Relaxed structures: K2HSBr

In K2HSBr, one K atom in 12 (7-fold site) was replaced by Ca, Rb or Ba. All runs used one cell of 30 atoms, in which the atoms and the lattice relaxed.

K2HSBr (P21/m), relaxed in PBEsol:
{"group": "P2_1/m", "cell": {"a": 6.537, "b": 4.791, "c": 8.848, "beta": 97.52}, "sites": [["Br", "2e", 0.278, 0.75, 0.6293], ["H", "2e", 0.3742, 0.75, 0.2568], ["K", "2e", 0.2187, 0.25, 0.3715], ["K", "2e", 0.2634, 0.25, 0.8925], ["S", "2e", 0.2344, 0.75, 0.1288]]}

Ca substituting for K (7-fold site) in K2HSBr (P21/m), 1 in 12, relaxed in PBEsol:
30
Lattice="6.5492 -4.8 0.0862 -1.0433 4.7739 8.8186 -6.5316 -9.5759 -0.0547" pbc="T T T"
K -1.794 -3.6 0.922
S -5.067 -8.671 0.985
K -1.714 -8.32 1.008
K 4.802 -3.683 1.03
S 1.503 -3.328 1.002
S 1.475 -8.365 1.221
H -4.158 -9.033 1.947
H 2.382 -2.855 1.937
H 2.227 -8.375 2.362
K -5.476 -6.061 3.22
Br -2.222 -1.241 3.216
Br -2.272 -10.816 3.323
Br -2.159 -5.943 3.272
K 1.092 -5.857 3.253
K 0.943 -1.198 3.542
K -2.237 -8.281 5.525
K 4.294 -3.731 5.602
K -2.244 -3.602 5.577
Br 1.014 -3.661 5.682
Br 0.957 -8.658 5.838
Br 0.968 1.389 5.796
H 4.21 -1.215 6.411
H -3.403 -5.963 6.479
H -3.311 -1.23 6.62
S -2.468 -1.234 7.704
S -2.921 -6.005 7.77
S 4.411 -1.226 7.764
Ca -5.805 -6 7.874
K 0.863 -1.207 7.886
K 0.724 -6.06 7.983

Ca substituting for K (7-fold site) in K2HSBr (P21/m), 1 in 12, relaxed in r2SCAN:
30
Lattice="6.6116 -4.8439 0.1187 -1.0082 4.8213 8.9309 -6.5873 -9.655 -0.0966" pbc="T T T"
S -5.123 -8.705 0.928
K -1.727 -8.403 1.014
K -1.81 -3.644 0.958
S 1.5 -3.386 0.999
K 4.844 -3.689 1.083
S 1.496 -8.444 1.232
H -4.256 -8.877 1.962
H 2.339 -3.063 2.008
H 2.224 -8.461 2.373
K -5.483 -6.109 3.222
Br -2.192 -10.918 3.325
Br -2.142 -6.016 3.324
K 1.138 -5.937 3.311
Br -2.189 -1.226 3.25
K 1.033 -1.182 3.538
K -2.219 -8.397 5.577
K -2.23 -3.607 5.617
Br 1.059 -3.662 5.717
K 4.375 -3.747 5.695
Br 1.007 -8.737 5.894
Br 1.013 1.411 5.877
H -3.3 -6.017 6.547
H 4.191 -1.244 6.616
H -3.283 -1.234 6.705
S -2.894 -6.046 7.842
S -2.463 -1.236 7.788
Ca -5.806 -6.041 7.936
S 4.487 -1.234 7.936
K 0.757 -6.089 8.041
K 0.896 -1.221 7.979

Ca substituting for K (7-fold site) in K2HSBr (P21/m), 1 in 12, relaxed in HSE06:
30
Lattice="6.6623 -4.8823 0.1418 -0.9867 4.8592 9.0246 -6.681 -9.79 -0.0923" pbc="T T T"
S -5.197 -8.843 0.929
K -1.763 -8.495 1.018
K -1.858 -3.69 0.963
S 1.496 -3.418 0.994
K 4.891 -3.743 1.108
S 1.477 -8.528 1.231
H -4.338 -9.086 1.941
H 2.334 -3.105 2.002
H 2.162 -8.559 2.394
K -5.564 -6.19 3.285
K 1.129 -5.965 3.322
Br -2.218 -1.249 3.297
Br -2.257 -11.043 3.366
Br -2.18 -6.092 3.369
K 1.024 -1.221 3.591
K -2.248 -8.508 5.634
K -2.255 -3.655 5.683
K 4.423 -3.772 5.778
Br 1.063 -3.723 5.801
Br 1.047 1.428 5.948
Br 0.99 -8.897 6.039
H -3.253 -6.099 6.669
H 4.323 -1.229 6.74
H -3.278 -1.236 6.802
S -2.471 -1.264 7.886
Ca -5.861 -6.16 8.041
S -2.946 -6.161 7.983
S 4.574 -1.273 8.063
K 0.902 -1.241 8.062
K 0.774 -6.182 8.172

Rb substituting for K (7-fold site) in K2HSBr (P21/m), 1 in 12, relaxed in PBEsol:
30
Lattice="6.559 -4.8149 -0.0007 -1.143 4.8139 8.8008 -6.5587 -9.6293 0.0021" pbc="T T T"
K -1.861 -3.612 0.949
K -1.846 -8.419 0.957
K 4.718 -3.616 0.951
S 1.39 -8.425 1.138
S -5.16 -8.382 1.175
S 1.386 -3.656 1.17
H -4.424 -8.393 2.318
H 2.149 -8.398 2.265
H 2.152 -3.671 2.292
Br -2.238 -10.836 3.252
K -5.545 -5.997 3.273
Br -2.25 -6.015 3.279
K 1 -6.021 3.276
Br -2.242 -1.206 3.257
K 1.018 -1.222 3.254
K -2.157 -8.439 5.521
Br 1.115 -8.379 5.505
K -2.14 -3.598 5.527
Br 1.105 -3.609 5.534
K 4.394 -3.613 5.516
Br 1.101 1.153 5.485
H -3.202 -6.014 6.527
H -3.299 -1.207 6.542
H 3.172 -1.207 6.536
S 3.958 -1.207 7.644
S -2.465 -6.02 7.669
S -2.537 -1.201 7.668
Rb -5.844 -6.023 7.831
K 0.73 -6.005 7.862
K 0.682 -1.216 7.859

Rb substituting for K (7-fold site) in K2HSBr (P21/m), 1 in 12, relaxed in r2SCAN:
30
Lattice="6.6237 -4.8498 0.0303 -1.1126 4.849 8.9311 -6.6231 -9.6988 -0.0293" pbc="T T T"
K -1.853 -8.481 0.979
K -1.87 -3.64 0.972
K 4.771 -3.641 1.007
S 1.413 -8.488 1.155
S -5.203 -8.438 1.165
S 1.408 -3.685 1.191
H -4.472 -8.45 2.294
H 2.164 -8.462 2.27
H 2.16 -3.695 2.306
Br -2.226 -10.912 3.299
Br -2.235 -6.059 3.321
K 1.047 -6.067 3.332
K -5.566 -6.04 3.3
Br -2.226 -1.215 3.303
K 1.062 -1.229 3.312
K -2.171 -8.497 5.594
Br 1.133 -8.438 5.586
K -2.153 -3.628 5.599
Br 1.121 -3.637 5.616
K 4.443 -3.639 5.62
Br 1.116 1.162 5.57
H -3.188 -6.059 6.655
H -3.276 -1.216 6.66
H 3.254 -1.214 6.687
S -2.452 -6.065 7.78
S -2.528 -1.21 7.777
S 4.025 -1.214 7.788
Rb -5.871 -6.064 7.912
K 0.773 -6.048 7.967
K 0.721 -1.226 7.965

Rb substituting for K (7-fold site) in K2HSBr (P21/m), 1 in 12, relaxed in HSE06:
30
Lattice="6.6849 -4.8792 0.0443 -1.1043 4.8786 9.0296 -6.684 -9.7572 -0.0438" pbc="T T T"
K -1.854 -8.532 0.977
K -1.874 -3.661 0.97
K 4.83 -3.664 1.021
S -5.241 -8.492 1.157
S 1.435 -8.539 1.163
S 1.428 -3.703 1.202
H -4.501 -8.502 2.279
H 2.19 -8.514 2.275
H 2.186 -3.713 2.311
Br -2.226 -10.978 3.334
K -5.608 -6.079 3.318
Br -2.227 -1.222 3.337
Br -2.236 -6.097 3.355
K 1.065 -6.102 3.369
K 1.081 -1.233 3.354
Br 1.141 -8.493 5.647
Br 1.124 1.172 5.637
K -2.183 -8.549 5.654
Br 1.13 -3.657 5.681
K 4.492 -3.66 5.696
K -2.164 -3.649 5.656
H -3.205 -6.095 6.748
H -3.293 -1.227 6.754
H 3.297 -1.219 6.797
S -2.469 -6.102 7.872
S -2.542 -1.218 7.868
S 4.076 -1.22 7.892
Rb -5.919 -6.101 7.992
K 0.782 -6.085 8.065
K 0.734 -1.232 8.068

Ba substituting for K (7-fold site) in K2HSBr (P21/m), 1 in 12, spin-polarized, relaxed in PBEsol:
30
Lattice="6.6257 -4.8609 0.0509 -1.1309 4.7989 8.911 -6.4075 -9.4271 -0.0848" pbc="T T T"
K -1.755 -3.472 0.928
K -1.627 -8.261 0.993
K 4.906 -3.791 1.016
S 1.522 -3.579 1.118
S -4.967 -8.424 1.155
S 1.572 -8.342 1.157
H 2.452 -3.034 1.957
H -4.023 -8.129 2.149
H 2.334 -8.264 2.282
Br -2.03 -10.793 3.118
K -5.388 -5.91 3.187
Br -2.085 -5.874 3.315
K 1.175 -5.897 3.317
Br -2.188 -1.214 3.34
K 1.061 -1.207 3.484
K -2.117 -8.383 5.452
Br 1.175 -8.398 5.608
K 4.385 -3.639 5.585
K -2.118 -3.518 5.628
Br 1.097 -3.681 5.694
Br 0.987 1.286 5.673
H -3.076 -5.998 6.546
H 3.315 -1.488 6.633
H -3.27 -1.13 6.695
S 4.158 -1.151 7.734
S -2.557 -5.886 7.802
S -2.455 -1.112 7.783
Ba -5.784 -5.833 7.893
K 0.847 -1.198 7.904
K 0.766 -6.017 8.011

Ba substituting for K (7-fold site) in K2HSBr (P21/m), 1 in 12, spin-polarized, relaxed in r2SCAN (doubtful: this method may have relaxed the cell to another structure than the given one):
30
Lattice="6.5858 -4.8643 0.0755 -1.0451 4.8651 8.9252 -6.5754 -9.7147 -0.083" pbc="T T T"
K -1.711 -8.382 0.946
K -1.782 -3.548 0.962
K 4.85 -3.841 1.054
S -5.083 -8.538 1.15
S 1.49 -8.466 1.16
S 1.476 -3.66 1.202
H -4.221 -8.701 2.168
H 2.333 -3.42 2.209
H 2.231 -8.486 2.282
Br -2.177 -10.934 2.985
K -5.507 -6.046 3.19
K 1.079 -6.081 3.34
Br -2.21 -6.089 3.365
Br -2.189 -1.208 3.419
K 1.103 -1.233 3.649
K -2.303 -8.717 5.548
K -2.231 -3.618 5.639
Br 0.958 1.429 5.64
Br 1.027 -8.568 5.691
Br 0.967 -3.833 5.662
K 4.253 -3.457 5.662
H 3.13 -1.204 6.355
H -2.911 -6.164 6.522
H -3.14 -1.085 6.639
S -2.606 -6.103 7.832
S -2.429 -1.157 7.777
K 0.974 -1.225 7.862
S 4.247 -1.212 7.874
Ba -5.909 -6.083 7.97
K 0.77 -6.079 8.011
